Relaxed structures: KZnP

One point defect at a time was put into strained KZnP: K vacancy; Zn vacancy; Zn interstitial. The perfect cell has 24 atoms. Its lattice was held, and the atoms relaxed.

KZnP (P63/mmc), under -1% of biaxial strain in the (0001) plane, relaxed in PBE (VASP):
{"group": "P6_3/mmc", "cell": {"a": 4.053, "c": 10.326}, "sites": [["K", "2a", 0, 0, 0], ["P", "2c", "1/3", "2/3", 0.25], ["Zn", "2d", "1/3", "2/3", 0.75]]}

KZnP (P63/mmc), under -1% of biaxial strain in the (0001) plane, relaxed in vdW-DF-C09 (SIESTA):
{"group": "P6_3/mmc", "cell": {"a": 4.053, "c": 9.835}, "sites": [["K", "2a", 0, 0, 0], ["P", "2c", "1/3", "2/3", 0.25], ["Zn", "2d", "1/3", "2/3", 0.75]]}

A neutral K vacancy in KZnP (P63/mmc), under -1% of biaxial strain in the (0001) plane, 24-atom cell, relaxed in PBE (VASP):
{"group": "P-3m1", "cell": {"a": 8.106, "c": 10.326}, "sites": [["K", "1a", 0, 0, 0], ["K", "3e", 0, 0.5, 0], ["K", "3f", 0, 0.5, 0.5], ["P", "2d", "1/3", "2/3", 0.7437], ["P", "6i", 0.1674, 0.3348, 0.243], ["Zn", "2d", "1/3", "2/3", 0.2454], ["Zn", "6i", 0.1646, 0.3292, 0.7451]]}

A neutral K vacancy in KZnP (P63/mmc), under -1% of biaxial strain in the (0001) plane, 24-atom cell, relaxed in vdW-DF-C09 (SIESTA):
{"group": "P-3m1", "cell": {"a": 8.106, "c": 9.835}, "sites": [["K", "1a", 0, 0, 0], ["K", "3e", 0, 0.5, 0], ["K", "3f", 0, 0.5, 0.5], ["P", "2d", "1/3", "2/3", 0.7462], ["P", "6i", 0.1672, 0.3344, 0.247], ["Zn", "2d", "1/3", "2/3", 0.2473], ["Zn", "6i", 0.1643, 0.3286, 0.7433]]}

A neutral Zn vacancy in KZnP (P63/mmc), under -1% of biaxial strain in the (0001) plane, 24-atom cell, spin-polarized, relaxed in PBE (VASP):
{"group": "P-6m2", "cell": {"a": 8.106, "c": 10.326}, "sites": [["K", "2h", "1/3", "2/3", 0.2493], ["K", "6n", 0.323, 0.1615, 0.258], ["P", "1a", 0, 0, 0], ["P", "1f", "2/3", "1/3", 0.5], ["P", "3j", 0.5002, 0.0004, 0], ["P", "3k", 0.1678, 0.3356, 0.5], ["Zn", "1e", "2/3", "1/3", 0], ["Zn", "3j", 0.1668, 0.3335, 0], ["Zn", "3k", 0.0029, 0.5015, 0.5]]}

A neutral Zn vacancy in KZnP (P63/mmc), under -1% of biaxial strain in the (0001) plane, 24-atom cell, spin-polarized, relaxed in vdW-DF-C09 (SIESTA):
{"group": "P-6m2", "cell": {"a": 8.106, "c": 9.835}, "sites": [["K", "2h", "1/3", "2/3", 0.2494], ["K", "6n", 0.3234, 0.1617, 0.2563], ["P", "1a", 0, 0, 0], ["P", "1f", "2/3", "1/3", 0.5], ["P", "3j", 0.5003, 0.0006, 0], ["P", "3k", 0.1662, 0.3324, 0.5], ["Zn", "1e", "2/3", "1/3", 0], ["Zn", "3j", 0.1668, 0.3336, 0], ["Zn", "3k", 0.004, 0.502, 0.5]]}

A neutral Zn interstitial in KZnP (P63/mmc), under -1% of biaxial strain in the (0001) plane, 24-atom cell, relaxed in PBE (VASP):
{"group": "P3m1", "cell": {"a": 8.106, "c": 10.326}, "sites": [["K", "1b", "1/3", "2/3", 0.0045], ["K", "1b", "1/3", "2/3", 0.5094], ["K", "3d", 0.3281, 0.164, 0.9897], ["K", "3d", 0.388, 0.194, 0.5239], ["P", "1a", 0, 0, 0.2049], ["P", "1c", "2/3", "1/3", 0.7703], ["P", "3d", 0.1662, 0.3324, 0.7561], ["P", "3d", 0.5006, 0.0013, 0.2599], ["Zn", "1a", 0, 0, 0.4354], ["Zn", "1a", 0, 0, 0.7033], ["Zn", "1c", "2/3", "1/3", 0.2471], ["Zn", "3d", 0.0073, 0.5037, 0.7599], ["Zn", "3d", 0.1681, 0.3363, 0.2522]]}

A neutral Zn interstitial in KZnP (P63/mmc), under -1% of biaxial strain in the (0001) plane, 24-atom cell, relaxed in vdW-DF-C09 (SIESTA):
{"group": "P3m1", "cell": {"a": 8.106, "c": 9.835}, "sites": [["K", "1b", "1/3", "2/3", 0.0054], ["K", "1b", "1/3", "2/3", 0.5095], ["K", "3d", 0.3268, 0.1634, 0.9906], ["K", "3d", 0.3878, 0.1939, 0.5198], ["P", "1a", 0, 0, 0.206], ["P", "1c", "2/3", "1/3", 0.7728], ["P", "3d", 0.166, 0.3321, 0.7561], ["P", "3d", 0.5007, 0.0013, 0.2585], ["Zn", "1a", 0, 0, 0.4444], ["Zn", "1a", 0, 0, 0.6997], ["Zn", "1c", "2/3", "1/3", 0.2423], ["Zn", "3d", 0.0073, 0.5037, 0.76], ["Zn", "3d", 0.1677, 0.3353, 0.2549]]}
